Relaxed structures: SiO2

A uniaxial stress strained SiO2 along [0001]. Positive strain is tensile. The atoms and the rest of the lattice relaxed, so that the only stress is the imposed one.

SiO2 (P6222), unstable to distortion according to a learned potential, relaxed in r2SCAN (VASP):
{"group": "P6_222", "cell": {"a": 5.062, "c": 5.544}, "sites": [["O", "6j", 0.2085, 0.417, 0.5], ["Si", "3c", 0, 0.5, "2/3"]]}

SiO2 (P6222), unstable to distortion according to a learned potential, relaxed in PBE+D3 (CP2K):
{"group": "P6_222", "cell": {"a": 5.08, "c": 5.57}, "sites": [["O", "6j", 0.2069, 0.4137, 0.5], ["Si", "3c", 0, 0.5, "2/3"]]}

SiO2 (P6222), -0.5% uniaxial strain along [0001], relaxed in r2SCAN (VASP):
{"group": "P6_222", "cell": {"a": 5.073, "c": 5.516}, "sites": [["O", "6j", 0.2085, 0.417, 0.5], ["Si", "3c", 0, 0.5, "2/3"]]}

SiO2 (P6222), -0.5% uniaxial strain along [0001], relaxed in PBE+D3 (CP2K):
{"group": "P6_222", "cell": {"a": 5.091, "c": 5.542}, "sites": [["O", "6j", 0.2069, 0.4138, 0.5], ["Si", "3c", 0, 0.5, "2/3"]]}

SiO2 (P6222), +0.5% uniaxial strain along [0001], relaxed in r2SCAN (VASP):
{"group": "P6_222", "cell": {"a": 5.052, "c": 5.572}, "sites": [["O", "6j", 0.2085, 0.417, 0.5], ["Si", "3c", 0, 0.5, "2/3"]]}

SiO2 (P6222), +0.5% uniaxial strain along [0001], relaxed in PBE+D3 (CP2K):
{"group": "P6_222", "cell": {"a": 5.07, "c": 5.598}, "sites": [["O", "6j", 0.2068, 0.4137, 0.5], ["Si", "3c", 0, 0.5, "2/3"]]}

SiO2 (P6222), +1% uniaxial strain along [0001], relaxed in r2SCAN (VASP):
{"group": "P6_222", "cell": {"a": 5.041, "c": 5.6}, "sites": [["O", "6j", 0.2085, 0.4169, 0.5], ["Si", "3c", 0, 0.5, "2/3"]]}

SiO2 (P6222), +1% uniaxial strain along [0001], relaxed in PBE+D3 (CP2K):
{"group": "P6_222", "cell": {"a": 5.059, "c": 5.625}, "sites": [["O", "6j", 0.2068, 0.4136, 0.5], ["Si", "3c", 0, 0.5, "2/3"]]}

SiO2 (P6222), +1% uniaxial strain along [0001], other dimensions held, relaxed in r2SCAN (VASP):
{"group": "P6_222", "cell": {"a": 5.062, "c": 5.6}, "sites": [["O", "6j", 0.2092, 0.4184, 0.5], ["Si", "3c", 0, 0.5, "2/3"]]}

SiO2 (P6222), +1% uniaxial strain along [0001], other dimensions held, relaxed in PBE+D3 (CP2K):
{"group": "P6_222", "cell": {"a": 5.08, "c": 5.625}, "sites": [["O", "6j", 0.2076, 0.4151, 0.5], ["Si", "3c", 0, 0.5, "2/3"]]}
